Relaxed structures: YSF

In YSF, every Y atom was replaced by Al, Sc or Lu. Each began in the structure of YSF, and the atoms and the lattice relaxed within its symmetry.

YSF (P4/nmm), relaxed in r2SCAN (our DFT code):
{"group": "P4/nmm", "origin": 2, "cell": {"a": 3.777, "c": 6.82}, "sites": [["F", "2a", 0.25, 0.75, 0], ["S", "2c", 0.25, 0.25, 0.3543], ["Y", "2c", 0.25, 0.25, 0.773]]}

YSF (P4/nmm), relaxed in vdW-DF-cx (VASP):
{"group": "P4/nmm", "origin": 2, "cell": {"a": 3.746, "c": 6.789}, "sites": [["F", "2a", 0.25, 0.75, 0], ["S", "2c", 0.25, 0.25, 0.3568], ["Y", "2c", 0.25, 0.25, 0.7724]]}

YSF (P4/nmm), relaxed in GAM (VASP):
{"group": "P4/nmm", "origin": 2, "cell": {"a": 3.807, "c": 6.907}, "sites": [["F", "2a", 0.25, 0.75, 0], ["S", "2c", 0.25, 0.25, 0.3541], ["Y", "2c", 0.25, 0.25, 0.7702]]}

YSF (P4/nmm), relaxed in r2SCAN+D3(BJ)-ATM+SOC (our DFT code):
{"group": "P4/nmm", "origin": 2, "cell": {"a": 3.766, "c": 6.798}, "sites": [["F", "2a", 0.25, 0.75, 0], ["S", "2c", 0.25, 0.25, 0.3545], ["Y", "2c", 0.25, 0.25, 0.773]]}

YSF (P4/nmm), relaxed in rev-vdW-DF2 (CP2K):
{"group": "P4/nmm", "origin": 2, "cell": {"a": 3.766, "c": 6.81}, "sites": [["F", "2a", 0.25, 0.75, 0], ["S", "2c", 0.25, 0.25, 0.3563], ["Y", "2c", 0.25, 0.25, 0.7717]]}

AlSF (P4/nmm), unstable to distortion according to a learned potential, relaxed in r2SCAN (our DFT code):
{"group": "P4/nmm", "origin": 2, "cell": {"a": 3.209, "c": 8.042}, "sites": [["Al", "2c", 0.25, 0.25, 0.8228], ["F", "2a", 0.25, 0.75, 0], ["S", "2c", 0.25, 0.25, 0.3043]]}

AlSF (P4/nmm), unstable to distortion according to a learned potential, relaxed in PBEsol (our DFT code):
{"group": "P4/nmm", "origin": 2, "cell": {"a": 3.21, "c": 7.749}, "sites": [["Al", "2c", 0.25, 0.25, 0.8161], ["F", "2a", 0.25, 0.75, 0], ["S", "2c", 0.25, 0.25, 0.3164]]}

AlSF (P4/nmm), unstable to distortion according to a learned potential, relaxed in vdW-DF-cx (VASP):
{"group": "P4/nmm", "origin": 2, "cell": {"a": 3.224, "c": 7.58}, "sites": [["Al", "2c", 0.25, 0.25, 0.8112], ["F", "2a", 0.25, 0.75, 0], ["S", "2c", 0.25, 0.25, 0.3232]]}

AlSF (P4/nmm), unstable to distortion according to a learned potential, relaxed in GAM (VASP):
{"group": "P4/nmm", "origin": 2, "cell": {"a": 3.23, "c": 8.499}, "sites": [["Al", "2c", 0.25, 0.25, 0.8306], ["F", "2a", 0.25, 0.75, 0], ["S", "2c", 0.25, 0.25, 0.2905]]}

AlSF (P4/nmm), unstable to distortion according to a learned potential, relaxed in r2SCAN+D3(BJ)-ATM+SOC (our DFT code):
{"group": "P4/nmm", "origin": 2, "cell": {"a": 3.203, "c": 7.83}, "sites": [["Al", "2c", 0.25, 0.25, 0.8182], ["F", "2a", 0.25, 0.75, 0], ["S", "2c", 0.25, 0.25, 0.3116]]}

AlSF (P4/nmm), unstable to distortion according to a learned potential, relaxed in HSE06 (our DFT code):
{"group": "P4/nmm", "origin": 2, "cell": {"a": 3.197, "c": 8.602}, "sites": [["Al", "2c", 0.25, 0.25, 0.8348], ["F", "2a", 0.25, 0.75, 0], ["S", "2c", 0.25, 0.25, 0.2854]]}

AlSF (P4/nmm), unstable to distortion according to a learned potential, relaxed in rev-vdW-DF2 (CP2K):
{"group": "P4/nmm", "origin": 2, "cell": {"a": 3.245, "c": 7.643}, "sites": [["Al", "2c", 0.25, 0.25, 0.8108], ["F", "2a", 0.25, 0.75, 0], ["S", "2c", 0.25, 0.25, 0.3229]]}

ScSF (P4/nmm), relaxed in r2SCAN (our DFT code):
{"group": "P4/nmm", "origin": 2, "cell": {"a": 3.541, "c": 6.577}, "sites": [["F", "2a", 0.25, 0.75, 0], ["S", "2c", 0.25, 0.25, 0.3612], ["Sc", "2c", 0.25, 0.25, 0.776]]}

ScSF (P4/nmm), relaxed in vdW-DF-cx (VASP):
{"group": "P4/nmm", "origin": 2, "cell": {"a": 3.52, "c": 6.546}, "sites": [["F", "2a", 0.25, 0.75, 0], ["S", "2c", 0.25, 0.25, 0.3641], ["Sc", "2c", 0.25, 0.25, 0.7754]]}

ScSF (P4/nmm), relaxed in GAM (VASP):
{"group": "P4/nmm", "origin": 2, "cell": {"a": 3.578, "c": 6.666}, "sites": [["F", "2a", 0.25, 0.75, 0], ["S", "2c", 0.25, 0.25, 0.3607], ["Sc", "2c", 0.25, 0.25, 0.774]]}

ScSF (P4/nmm), relaxed in r2SCAN+D3(BJ)-ATM+SOC (our DFT code):
{"group": "P4/nmm", "origin": 2, "cell": {"a": 3.529, "c": 6.554}, "sites": [["F", "2a", 0.25, 0.75, 0], ["S", "2c", 0.25, 0.25, 0.3614], ["Sc", "2c", 0.25, 0.25, 0.776]]}

ScSF (P4/nmm), relaxed in rev-vdW-DF2 (CP2K):
{"group": "P4/nmm", "origin": 2, "cell": {"a": 3.534, "c": 6.568}, "sites": [["F", "2a", 0.25, 0.75, 0], ["S", "2c", 0.25, 0.25, 0.363], ["Sc", "2c", 0.25, 0.25, 0.7752]]}

LuSF (P4/nmm), relaxed in r2SCAN (our DFT code):
{"group": "P4/nmm", "origin": 2, "cell": {"a": 3.687, "c": 6.761}, "sites": [["F", "2a", 0.25, 0.75, 0], ["Lu", "2c", 0.25, 0.25, 0.772], ["S", "2c", 0.25, 0.25, 0.3557]]}

LuSF (P4/nmm), relaxed in vdW-DF-cx (VASP):
{"group": "P4/nmm", "origin": 2, "cell": {"a": 3.664, "c": 6.739}, "sites": [["F", "2a", 0.25, 0.75, 0], ["Lu", "2c", 0.25, 0.25, 0.771], ["S", "2c", 0.25, 0.25, 0.3583]]}

LuSF (P4/nmm), relaxed in GAM (VASP):
{"group": "P4/nmm", "origin": 2, "cell": {"a": 3.754, "c": 6.885}, "sites": [["F", "2a", 0.25, 0.75, 0], ["Lu", "2c", 0.25, 0.25, 0.7694], ["S", "2c", 0.25, 0.25, 0.3542]]}

LuSF (P4/nmm), relaxed in r2SCAN+D3(BJ)-ATM+SOC (our DFT code):
{"group": "P4/nmm", "origin": 2, "cell": {"a": 3.673, "c": 6.739}, "sites": [["F", "2a", 0.25, 0.75, 0], ["Lu", "2c", 0.25, 0.25, 0.7719], ["S", "2c", 0.25, 0.25, 0.3559]]}

ScSF (P4/nmm), held on the lattice of YSF, relaxed in r2SCAN (our DFT code):
{"group": "P4/nmm", "origin": 2, "cell": {"a": 3.777, "c": 6.82}, "sites": [["F", "2a", 0.25, 0.75, 0], ["S", "2c", 0.25, 0.25, 0.3578], ["Sc", "2c", 0.25, 0.25, 0.775]]}

ScSF (P4/nmm), held on the lattice of YSF, relaxed in PBEsol (our DFT code):
{"group": "P4/nmm", "origin": 2, "cell": {"a": 3.736, "c": 6.772}, "sites": [["F", "2a", 0.25, 0.75, 0], ["S", "2c", 0.25, 0.25, 0.3614], ["Sc", "2c", 0.25, 0.25, 0.7747]]}

ScSF (P4/nmm), held on the lattice of YSF, relaxed in vdW-DF-cx (VASP):
{"group": "P4/nmm", "origin": 2, "cell": {"a": 3.746, "c": 6.789}, "sites": [["F", "2a", 0.25, 0.75, 0], ["S", "2c", 0.25, 0.25, 0.361], ["Sc", "2c", 0.25, 0.25, 0.7743]]}

ScSF (P4/nmm), held on the lattice of YSF, relaxed in GAM (VASP):
{"group": "P4/nmm", "origin": 2, "cell": {"a": 3.808, "c": 6.903}, "sites": [["F", "2a", 0.25, 0.75, 0], ["S", "2c", 0.25, 0.25, 0.3582], ["Sc", "2c", 0.25, 0.25, 0.7733]]}

ScSF (P4/nmm), held on the lattice of YSF, relaxed in r2SCAN+D3(BJ)-ATM+SOC (our DFT code):
{"group": "P4/nmm", "origin": 2, "cell": {"a": 3.766, "c": 6.798}, "sites": [["F", "2a", 0.25, 0.75, 0], ["S", "2c", 0.25, 0.25, 0.358], ["Sc", "2c", 0.25, 0.25, 0.775]]}

ScSF (P4/nmm), held on the lattice of YSF, relaxed in HSE06 (our DFT code):
{"group": "P4/nmm", "origin": 2, "cell": {"a": 3.769, "c": 6.818}, "sites": [["F", "2a", 0.25, 0.75, 0], ["S", "2c", 0.25, 0.25, 0.3596], ["Sc", "2c", 0.25, 0.25, 0.7723]]}

ScSF (P4/nmm), held on the lattice of YSF, relaxed in rev-vdW-DF2 (CP2K):
{"group": "P4/nmm", "origin": 2, "cell": {"a": 3.766, "c": 6.81}, "sites": [["F", "2a", 0.25, 0.75, 0], ["S", "2c", 0.25, 0.25, 0.3603], ["Sc", "2c", 0.25, 0.25, 0.774]]}
